Relaxed structures: HfSnSe4

In HfSnSe4, one Se atom in 16 (next to 3 Sn) was replaced by Cl, As or Br. All runs used one cell of 24 atoms, in which the atoms and the lattice relaxed.

HfSnSe4 (P-3m1), relaxed in r2SCAN+D3(BJ) (VASP):
{"group": "P-3m1", "cell": {"a": 3.787, "c": 12.433}, "sites": [["Hf", "1a", 0, 0, 0], ["Se", "2d", "1/3", "2/3", 0.1235], ["Se", "2d", "1/3", "2/3", 0.6276], ["Sn", "1b", 0, 0, 0.5]]}

Cl substituting for Se (next to 3 Sn) in HfSnSe4 (P-3m1), 1 in 16, relaxed in r2SCAN+D3(BJ) (VASP):
{"group": "P3m1", "cell": {"a": 7.583, "c": 12.443}, "sites": [["Cl", "1a", 0, 0, 0.374], ["Hf", "1c", "2/3", "1/3", 0.0008], ["Hf", "3d", 0.1666, 0.3332, 0], ["Se", "1a", 0, 0, 0.8768], ["Se", "1b", "1/3", "2/3", 0.1228], ["Se", "1b", "1/3", "2/3", 0.6352], ["Se", "3d", 0.0011, 0.5006, 0.37], ["Se", "3d", 0.3307, 0.1654, 0.624], ["Se", "3d", 0.333, 0.1665, 0.1236], ["Se", "3d", 0.5003, 0.0006, 0.8769], ["Sn", "1c", "2/3", "1/3", 0.4962], ["Sn", "3d", 0.173, 0.346, 0.5035]]}

Cl substituting for Se (next to 3 Sn) in HfSnSe4 (P-3m1), 1 in 16, relaxed in rev-vdW-DF2 (VASP):
{"group": "P3m1", "cell": {"a": 7.606, "c": 12.357}, "sites": [["Cl", "1a", 0, 0, 0.3705], ["Hf", "1c", "2/3", "1/3", 0.0005], ["Hf", "3d", 0.1666, 0.3331, 0], ["Se", "1a", 0, 0, 0.8745], ["Se", "1b", "1/3", "2/3", 0.1251], ["Se", "1b", "1/3", "2/3", 0.6387], ["Se", "3d", 0.0001, 0.5, 0.3665], ["Se", "3d", 0.3305, 0.1653, 0.6278], ["Se", "3d", 0.3333, 0.1666, 0.1257], ["Se", "3d", 0.5002, 0.0004, 0.8744], ["Sn", "1c", "2/3", "1/3", 0.497], ["Sn", "3d", 0.173, 0.3461, 0.5034]]}

As substituting for Se (next to 3 Sn) in HfSnSe4 (P-3m1), 1 in 16, spin-polarized, relaxed in r2SCAN+D3(BJ) (VASP):
{"group": "P3m1", "cell": {"a": 7.539, "c": 12.54}, "sites": [["As", "1a", 0, 0, 0.3665], ["Hf", "1c", "2/3", "1/3", 0.9998], ["Hf", "3d", 0.1667, 0.3333, 0], ["Se", "1a", 0, 0, 0.8768], ["Se", "1b", "1/3", "2/3", 0.1232], ["Se", "1b", "1/3", "2/3", 0.6238], ["Se", "3d", 0.0001, 0.5001, 0.8769], ["Se", "3d", 0.3332, 0.1666, 0.123], ["Se", "3d", 0.3386, 0.1693, 0.6306], ["Se", "3d", 0.5005, 0.001, 0.3721], ["Sn", "1c", "2/3", "1/3", 0.4997], ["Sn", "3d", 0.1634, 0.3269, 0.5008]]}

As substituting for Se (next to 3 Sn) in HfSnSe4 (P-3m1), 1 in 16, spin-polarized, relaxed in rev-vdW-DF2 (VASP):
{"group": "P3m1", "cell": {"a": 7.555, "c": 12.452}, "sites": [["As", "1a", 0, 0, 0.3632], ["Hf", "1c", "2/3", "1/3", 0.0001], ["Hf", "3d", 0.1667, 0.3333, 0], ["Se", "1a", 0, 0, 0.8741], ["Se", "1b", "1/3", "2/3", 0.1256], ["Se", "1b", "1/3", "2/3", 0.6273], ["Se", "3d", 0.3328, 0.1664, 0.1258], ["Se", "3d", 0.3407, 0.1704, 0.6345], ["Se", "3d", 0.5001, 0.0002, 0.8747], ["Se", "3d", 0.5004, 0.0009, 0.3676], ["Sn", "1c", "2/3", "1/3", 0.4983], ["Sn", "3d", 0.1633, 0.3266, 0.5011]]}

Br substituting for Se (next to 3 Sn) in HfSnSe4 (P-3m1), 1 in 16, relaxed in r2SCAN+D3(BJ) (VASP):
{"group": "P3m1", "cell": {"a": 7.597, "c": 12.514}, "sites": [["Br", "1a", 0, 0, 0.3637], ["Hf", "1c", "2/3", "1/3", 0.9991], ["Hf", "3d", 0.1666, 0.3333, 0.9992], ["Se", "1a", 0, 0, 0.877], ["Se", "1b", "1/3", "2/3", 0.1213], ["Se", "1b", "1/3", "2/3", 0.6368], ["Se", "3d", 0.0023, 0.5011, 0.373], ["Se", "3d", 0.3312, 0.1656, 0.6253], ["Se", "3d", 0.3337, 0.1669, 0.1214], ["Se", "3d", 0.5001, 0.0002, 0.8767], ["Sn", "1c", "2/3", "1/3", 0.4976], ["Sn", "3d", 0.1733, 0.3467, 0.5059]]}

Br substituting for Se (next to 3 Sn) in HfSnSe4 (P-3m1), 1 in 16, relaxed in rev-vdW-DF2 (VASP):
{"group": "P3m1", "cell": {"a": 7.618, "c": 12.436}, "sites": [["Br", "1a", 0, 0, 0.3605], ["Hf", "1c", "2/3", "1/3", 0.9987], ["Hf", "3d", 0.1666, 0.3332, 0.999], ["Se", "1a", 0, 0, 0.8745], ["Se", "1b", "1/3", "2/3", 0.1234], ["Se", "1b", "1/3", "2/3", 0.6406], ["Se", "3d", 0.0019, 0.5009, 0.3697], ["Se", "3d", 0.3315, 0.1658, 0.6291], ["Se", "3d", 0.334, 0.167, 0.1233], ["Se", "3d", 0.5, 0.0001, 0.8742], ["Sn", "1c", "2/3", "1/3", 0.4979], ["Sn", "3d", 0.1734, 0.3467, 0.5062]]}
